Relaxed structures: SnGe6C

A uniaxial stress strained SnGe6C along [0001]. Positive strain is tensile. Indices refer to the conventional cell of the ordered crystal (P3m1). The atoms and the rest of the lattice relaxed, so that the only stress is the imposed one.

SnGe6C (P3m1), relaxed in r2SCAN (our DFT code):
{"group": "P3m1", "cell": {"a": 3.904, "c": 13.026}, "sites": [["C", "1b", "1/3", "2/3", 0.1697], ["Ge", "1a", 0, 0, 0.127], ["Ge", "1a", 0, 0, 0.3935], ["Ge", "1a", 0, 0, 0.5805], ["Ge", "1b", "1/3", "2/3", 0.3252], ["Ge", "1c", "2/3", "1/3", 0.6469], ["Ge", "1c", "2/3", "1/3", 0.834], ["Sn", "1a", 0, 0, 0.9234]]}

SnGe6C (P3m1), relaxed in PBEsol (our DFT code):
{"group": "P3m1", "cell": {"a": 3.885, "c": 13.048}, "sites": [["C", "1b", "1/3", "2/3", 0.1688], ["Ge", "1a", 0, 0, 0.1294], ["Ge", "1a", 0, 0, 0.3929], ["Ge", "1a", 0, 0, 0.5793], ["Ge", "1b", "1/3", "2/3", 0.3233], ["Ge", "1c", "2/3", "1/3", 0.6468], ["Ge", "1c", "2/3", "1/3", 0.8335], ["Sn", "1a", 0, 0, 0.926]]}

SnGe6C (P3m1), relaxed in LDA (GPAW):
{"group": "P3m1", "cell": {"a": 3.852, "c": 12.935}, "sites": [["C", "1b", "1/3", "2/3", 0.168], ["Ge", "1a", 0, 0, 0.1289], ["Ge", "1a", 0, 0, 0.3928], ["Ge", "1a", 0, 0, 0.5794], ["Ge", "1b", "1/3", "2/3", 0.323], ["Ge", "1c", "2/3", "1/3", 0.6473], ["Ge", "1c", "2/3", "1/3", 0.8343], ["Sn", "1a", 0, 0, 0.9262]]}

SnGe6C (P3m1), relaxed in OFR2 (VASP):
{"group": "P3m1", "cell": {"a": 3.886, "c": 12.979}, "sites": [["C", "1b", "1/3", "2/3", 0.1686], ["Ge", "1a", 0, 0, 0.1269], ["Ge", "1a", 0, 0, 0.3939], ["Ge", "1a", 0, 0, 0.5808], ["Ge", "1b", "1/3", "2/3", 0.325], ["Ge", "1c", "2/3", "1/3", 0.6471], ["Ge", "1c", "2/3", "1/3", 0.8338], ["Sn", "1a", 0, 0, 0.9239]]}

SnGe6C (P3m1), relaxed in HSE06 (our DFT code):
{"group": "P3m1", "cell": {"a": 3.9, "c": 13.042}, "sites": [["C", "1b", "1/3", "2/3", 0.169], ["Ge", "1a", 0, 0, 0.1291], ["Ge", "1a", 0, 0, 0.3926], ["Ge", "1a", 0, 0, 0.5797], ["Ge", "1b", "1/3", "2/3", 0.3239], ["Ge", "1c", "2/3", "1/3", 0.6469], ["Ge", "1c", "2/3", "1/3", 0.8337], ["Sn", "1a", 0, 0, 0.9252]]}

SnGe6C (P3m1), +0.75% uniaxial strain along [0001], relaxed in r2SCAN (our DFT code):
{"group": "P3m1", "cell": {"a": 3.899, "c": 13.123}, "sites": [["C", "1b", "1/3", "2/3", 0.1701], ["Ge", "1a", 0, 0, 0.1271], ["Ge", "1a", 0, 0, 0.3936], ["Ge", "1a", 0, 0, 0.5801], ["Ge", "1b", "1/3", "2/3", 0.3249], ["Ge", "1c", "2/3", "1/3", 0.647], ["Ge", "1c", "2/3", "1/3", 0.8336], ["Sn", "1a", 0, 0, 0.9236]]}

SnGe6C (P3m1), +0.75% uniaxial strain along [0001], relaxed in PBEsol (our DFT code):
{"group": "P3m1", "cell": {"a": 3.879, "c": 13.146}, "sites": [["C", "1b", "1/3", "2/3", 0.1693], ["Ge", "1a", 0, 0, 0.1297], ["Ge", "1a", 0, 0, 0.393], ["Ge", "1a", 0, 0, 0.5788], ["Ge", "1b", "1/3", "2/3", 0.323], ["Ge", "1c", "2/3", "1/3", 0.6469], ["Ge", "1c", "2/3", "1/3", 0.833], ["Sn", "1a", 0, 0, 0.9265]]}

SnGe6C (P3m1), +0.75% uniaxial strain along [0001], relaxed in LDA (GPAW):
{"group": "P3m1", "cell": {"a": 3.846, "c": 13.033}, "sites": [["C", "1b", "1/3", "2/3", 0.1684], ["Ge", "1a", 0, 0, 0.1291], ["Ge", "1a", 0, 0, 0.3929], ["Ge", "1a", 0, 0, 0.579], ["Ge", "1b", "1/3", "2/3", 0.3227], ["Ge", "1c", "2/3", "1/3", 0.6474], ["Ge", "1c", "2/3", "1/3", 0.8338], ["Sn", "1a", 0, 0, 0.9266]]}

SnGe6C (P3m1), +0.75% uniaxial strain along [0001], relaxed in HSE06 (our DFT code):
{"group": "P3m1", "cell": {"a": 3.895, "c": 13.134}, "sites": [["C", "1b", "1/3", "2/3", 0.1694], ["Ge", "1a", 0, 0, 0.1293], ["Ge", "1a", 0, 0, 0.3926], ["Ge", "1a", 0, 0, 0.5793], ["Ge", "1b", "1/3", "2/3", 0.3237], ["Ge", "1c", "2/3", "1/3", 0.6469], ["Ge", "1c", "2/3", "1/3", 0.8333], ["Sn", "1a", 0, 0, 0.9255]]}

SnGe6C (P3m1), +1.5% uniaxial strain along [0001], relaxed in r2SCAN (our DFT code):
{"group": "P3m1", "cell": {"a": 3.895, "c": 13.221}, "sites": [["C", "1b", "1/3", "2/3", 0.1705], ["Ge", "1a", 0, 0, 0.1272], ["Ge", "1a", 0, 0, 0.3937], ["Ge", "1a", 0, 0, 0.5797], ["Ge", "1b", "1/3", "2/3", 0.3246], ["Ge", "1c", "2/3", "1/3", 0.6471], ["Ge", "1c", "2/3", "1/3", 0.8333], ["Sn", "1a", 0, 0, 0.9238]]}

SnGe6C (P3m1), +1.5% uniaxial strain along [0001], relaxed in PBEsol (our DFT code):
{"group": "P3m1", "cell": {"a": 3.873, "c": 13.244}, "sites": [["C", "1b", "1/3", "2/3", 0.1697], ["Ge", "1a", 0, 0, 0.13], ["Ge", "1a", 0, 0, 0.3931], ["Ge", "1a", 0, 0, 0.5782], ["Ge", "1b", "1/3", "2/3", 0.3227], ["Ge", "1c", "2/3", "1/3", 0.6469], ["Ge", "1c", "2/3", "1/3", 0.8325], ["Sn", "1a", 0, 0, 0.9269]]}

SnGe6C (P3m1), +1.5% uniaxial strain along [0001], relaxed in LDA (GPAW):
{"group": "P3m1", "cell": {"a": 3.84, "c": 13.13}, "sites": [["C", "1b", "1/3", "2/3", 0.1689], ["Ge", "1a", 0, 0, 0.1294], ["Ge", "1a", 0, 0, 0.3931], ["Ge", "1a", 0, 0, 0.5785], ["Ge", "1b", "1/3", "2/3", 0.3224], ["Ge", "1c", "2/3", "1/3", 0.6475], ["Ge", "1c", "2/3", "1/3", 0.8333], ["Sn", "1a", 0, 0, 0.927]]}

SnGe6C (P3m1), +1.5% uniaxial strain along [0001], relaxed in HSE06 (our DFT code):
{"group": "P3m1", "cell": {"a": 3.89, "c": 13.232}, "sites": [["C", "1b", "1/3", "2/3", 0.1699], ["Ge", "1a", 0, 0, 0.1296], ["Ge", "1a", 0, 0, 0.3926], ["Ge", "1a", 0, 0, 0.5788], ["Ge", "1b", "1/3", "2/3", 0.3235], ["Ge", "1c", "2/3", "1/3", 0.6469], ["Ge", "1c", "2/3", "1/3", 0.8329], ["Sn", "1a", 0, 0, 0.9258]]}

SnGe6C (P3m1), +2.25% uniaxial strain along [0001], relaxed in r2SCAN (our DFT code):
{"group": "P3m1", "cell": {"a": 3.89, "c": 13.319}, "sites": [["C", "1b", "1/3", "2/3", 0.171], ["Ge", "1a", 0, 0, 0.1274], ["Ge", "1a", 0, 0, 0.3938], ["Ge", "1a", 0, 0, 0.5794], ["Ge", "1b", "1/3", "2/3", 0.3243], ["Ge", "1c", "2/3", "1/3", 0.6472], ["Ge", "1c", "2/3", "1/3", 0.833], ["Sn", "1a", 0, 0, 0.9241]]}

SnGe6C (P3m1), +2.25% uniaxial strain along [0001], relaxed in PBEsol (our DFT code):
{"group": "P3m1", "cell": {"a": 3.866, "c": 13.341}, "sites": [["C", "1b", "1/3", "2/3", 0.1702], ["Ge", "1a", 0, 0, 0.1304], ["Ge", "1a", 0, 0, 0.3931], ["Ge", "1a", 0, 0, 0.5777], ["Ge", "1b", "1/3", "2/3", 0.3223], ["Ge", "1c", "2/3", "1/3", 0.6468], ["Ge", "1c", "2/3", "1/3", 0.8319], ["Sn", "1a", 0, 0, 0.9274]]}

SnGe6C (P3m1), +2.25% uniaxial strain along [0001], relaxed in LDA (GPAW):
{"group": "P3m1", "cell": {"a": 3.834, "c": 13.227}, "sites": [["C", "1b", "1/3", "2/3", 0.1694], ["Ge", "1a", 0, 0, 0.1297], ["Ge", "1a", 0, 0, 0.3932], ["Ge", "1a", 0, 0, 0.578], ["Ge", "1b", "1/3", "2/3", 0.3221], ["Ge", "1c", "2/3", "1/3", 0.6475], ["Ge", "1c", "2/3", "1/3", 0.8329], ["Sn", "1a", 0, 0, 0.9274]]}

SnGe6C (P3m1), +2.25% uniaxial strain along [0001], relaxed in OFR2 (VASP):
{"group": "P3m1", "cell": {"a": 3.872, "c": 13.273}, "sites": [["C", "1b", "1/3", "2/3", 0.1699], ["Ge", "1a", 0, 0, 0.1275], ["Ge", "1a", 0, 0, 0.3941], ["Ge", "1a", 0, 0, 0.5794], ["Ge", "1b", "1/3", "2/3", 0.3241], ["Ge", "1c", "2/3", "1/3", 0.6474], ["Ge", "1c", "2/3", "1/3", 0.8328], ["Sn", "1a", 0, 0, 0.9248]]}

SnGe6C (P3m1), +2.25% uniaxial strain along [0001], relaxed in HSE06 (our DFT code):
{"group": "P3m1", "cell": {"a": 3.885, "c": 13.329}, "sites": [["C", "1b", "1/3", "2/3", 0.1704], ["Ge", "1a", 0, 0, 0.1299], ["Ge", "1a", 0, 0, 0.3927], ["Ge", "1a", 0, 0, 0.5784], ["Ge", "1b", "1/3", "2/3", 0.3233], ["Ge", "1c", "2/3", "1/3", 0.6468], ["Ge", "1c", "2/3", "1/3", 0.8324], ["Sn", "1a", 0, 0, 0.9261]]}

SnGe6C (P3m1), +2.25% uniaxial strain along [0001], other dimensions held, relaxed in r2SCAN (our DFT code):
{"group": "P3m1", "cell": {"a": 3.904, "c": 13.319}, "sites": [["C", "1b", "1/3", "2/3", 0.171], ["Ge", "1a", 0, 0, 0.1274], ["Ge", "1a", 0, 0, 0.3937], ["Ge", "1a", 0, 0, 0.5795], ["Ge", "1b", "1/3", "2/3", 0.3245], ["Ge", "1c", "2/3", "1/3", 0.6471], ["Ge", "1c", "2/3", "1/3", 0.8332], ["Sn", "1a", 0, 0, 0.9237]]}

SnGe6C (P3m1), +2.25% uniaxial strain along [0001], other dimensions held, relaxed in PBEsol (our DFT code):
{"group": "P3m1", "cell": {"a": 3.885, "c": 13.341}, "sites": [["C", "1b", "1/3", "2/3", 0.1703], ["Ge", "1a", 0, 0, 0.1302], ["Ge", "1a", 0, 0, 0.3931], ["Ge", "1a", 0, 0, 0.578], ["Ge", "1b", "1/3", "2/3", 0.3226], ["Ge", "1c", "2/3", "1/3", 0.6467], ["Ge", "1c", "2/3", "1/3", 0.8323], ["Sn", "1a", 0, 0, 0.9268]]}

SnGe6C (P3m1), +2.25% uniaxial strain along [0001], other dimensions held, relaxed in LDA (GPAW):
{"group": "P3m1", "cell": {"a": 3.853, "c": 13.227}, "sites": [["C", "1b", "1/3", "2/3", 0.1695], ["Ge", "1a", 0, 0, 0.1295], ["Ge", "1a", 0, 0, 0.3931], ["Ge", "1a", 0, 0, 0.5783], ["Ge", "1b", "1/3", "2/3", 0.3223], ["Ge", "1c", "2/3", "1/3", 0.6474], ["Ge", "1c", "2/3", "1/3", 0.8332], ["Sn", "1a", 0, 0, 0.9269]]}

SnGe6C (P3m1), +2.25% uniaxial strain along [0001], other dimensions held, relaxed in HSE06 (our DFT code):
{"group": "P3m1", "cell": {"a": 3.901, "c": 13.329}, "sites": [["C", "1b", "1/3", "2/3", 0.1704], ["Ge", "1a", 0, 0, 0.1297], ["Ge", "1a", 0, 0, 0.3926], ["Ge", "1a", 0, 0, 0.5786], ["Ge", "1b", "1/3", "2/3", 0.3235], ["Ge", "1c", "2/3", "1/3", 0.6468], ["Ge", "1c", "2/3", "1/3", 0.8327], ["Sn", "1a", 0, 0, 0.9257]]}
